Relaxed structures: MgMn4O8

In MgMn4O8, the spins of the Mn atoms were started parallel, alternating in sign from one plane of Mn to the next, or absent. Indices refer to the conventional cell of the ordered crystal (R-3m). The atoms, the lattice and the sizes of the moments relaxed in each state.

MgMn4O8 (R-3m), spins ferromagnetic, relaxed in PBEsol (Quantum ESPRESSO):
{"group": "R-3m", "cell": {"a": 5.591, "c": 14.913}, "sites": [["Mg", "3b", 0, 0, 0.5], ["Mn", "3a", 0, 0, 0], ["Mn", "9e", 0, 0.5, 0], ["O", "6c", 0, 0, 0.2675], ["O", "18h", 0.0075, 0.5037, 0.2629]]}

MgMn4O8 (started in R-3m), spins alternating (11-20) planes, relaxed in PBEsol (Quantum ESPRESSO):
{"group": "C2/m", "cell": {"a": 9.809, "b": 5.764, "c": 5.955, "beta": 123.8}, "sites": [["Mg", "2d", 0, 0.5, 0.5], ["Mn", "2a", 0, 0, 0], ["Mn", "2b", 0, 0.5, 0], ["Mn", "4e", 0.25, 0.25, 0], ["O", "4i", 0.2324, 0.5, 0.1932], ["O", "4i", 0.2413, 0, 0.2051], ["O", "8j", 0.0183, 0.2657, 0.7896]]}

MgMn4O8 (R-3m), no spin, relaxed in PBEsol (Quantum ESPRESSO):
{"group": "R-3m", "cell": {"a": 5.406, "c": 15.213}, "sites": [["Mg", "3b", 0, 0, 0.5], ["Mn", "3a", 0, 0, 0], ["Mn", "9e", 0, 0.5, 0], ["O", "6c", 0, 0, 0.2661], ["O", "18h", 0.0039, 0.502, 0.2609]]}
